Crystal record: PbHg2SSe2 (P-3m1)

PbHg2SSe2 was derived from PbCd2SSe2 (P-3m1; itself made from CdSe by substitution) by replacing Cd by Hg.

Method
PBE: plane-wave DFT, gave the structure
PET-OMAD-S: machine-learned potential, relaxed for itself
r2SCAN: meta-GGA DFT, relaxed for itself

Computing times, on virtual CPUs of a shared Intel Xeon (Granite Rapids) server
Method | k-points | One run
PBE | 10×10×4 | 52 s on 1 CPU
r2SCAN | 10×10×4 | 77 s on 1 CPU
HSEsol | 6×6×2 | 2.4 min on 2 CPUs
PET-OMAD-S | n/a | under 1 s on 1 CPU
One run is the wall time to compute the 6-atom cell from scratch, at fixed geometry with those k-points, plus any analysis of its bands, orbitals and charges, which differs between methods.

A machine-learned potential finds that this structure, once disturbed, distorts and gains at least 107 meV per atom. The density of states is a broadened average over interpolated bands, and can be 20% or more from the value at the Fermi level itself. The formation energy's elemental references include the S8 molecule.

Structure
data_PbHg2SSe2
_symmetry_space_group_name_H-M 'P-3m1'
_symmetry_Int_Tables_number 164
_cell_length_a 4.149
_cell_length_b 4.149
_cell_length_c 10.074
_cell_angle_alpha 90
_cell_angle_beta 90
_cell_angle_gamma 120
loop_
_atom_site_label
_atom_site_fract_x
_atom_site_fract_y
_atom_site_fract_z
S1 0 0 0.5
Se1 0.6667 0.3333 0.1854
Hg1 0.3333 0.6667 0.3498
Pb1 0 0 0

Properties
Formation energy (eV/atom): PBE gives −0.183, PET-OMAD-S gives −0.216, r2SCAN gives −0.278
Volume per atom (Å³): PBE gives 25.03, PET-OMAD-S gives 23.53, r2SCAN gives 24.41
Bulk modulus (GPa): PBE gives 55, PET-OMAD-S gives 64
Density of states at E_F (states/eV per atom): PBE gives 0.17, r2SCAN gives 0.14
Shear modulus (GPa): PBE gives 16, PET-OMAD-S gives 16
Highest phonon at Γ (cm⁻¹): PBE gives 169, PET-OMAD-S gives 180

It has no band gap in PBE.

Stability
At 0 K, PBE finds it unstable, with imaginary vibration at the zone centre (down to 78i cm⁻¹).